Crystal record: Pt10In2CTe (Pmmm)

Pt10In2CTe was modelled from Pt10In2CSe (Pmmm; itself made from Pt5InP by substitution) by replacing Se by Te.

How was it computed?
Structure relaxed by PBE in the program VASP. Relaxed separately: the machine-learned potential SevenNet-l3i5.

Computing times, on virtual CPUs of a shared server
Method | k-points | One run
PBE (VASP) | 8×5×4 | 3.1 min on 6 CPUs
SevenNet-l3i5 | n/a | under 1 s on 1 CPU
One run is the wall time to compute the 14-atom cell from scratch, at fixed geometry with those k-points, plus any analysis of its bands, orbitals and charges, which differs between methods.

A machine-learned potential finds that this structure, once disturbed, distorts and gains at least 77 meV per atom. The density of states is a broadened average over interpolated bands, and can be 20% or more from the value at the Fermi level itself. The formation energy's elemental references include diamond-cubic C.

Where are the atoms?
data_Pt10In2CTe
_symmetry_space_group_name_H-M 'Pmmm'
_symmetry_Int_Tables_number 47
_cell_length_a 4.183
_cell_length_b 7.138
_cell_length_c 7.822
_cell_angle_alpha 90
_cell_angle_beta 90
_cell_angle_gamma 90
loop_
_atom_site_label
_atom_site_fract_x
_atom_site_fract_y
_atom_site_fract_z
C1 0 0.5 0.5
Te1 0 0.5 0
In1 0.5 0 0.2606
Pt1 0.5 0.2674 0
Pt2 0 0.3 0.2782
Pt3 0 0 0
Pt4 0.5 0.304 0.5
Pt5 0 0 0.5

What is known of its stability?
At 0 K, SevenNet-l3i5 finds it unstable, with imaginary vibration at the zone centre (down to 242i cm⁻¹).

What does the calculation predict?
Formation energy (eV/atom): PBE gives 0.014, SevenNet-l3i5 gives −0.008
Volume per atom (Å³): PBE gives 16.68, SevenNet-l3i5 gives 16.75
Density of states within 0.4 eV of E_F (states/eV per atom): PBE gives 0.36

It has no band gap in PBE, and the states at the Fermi level are mainly Pt d.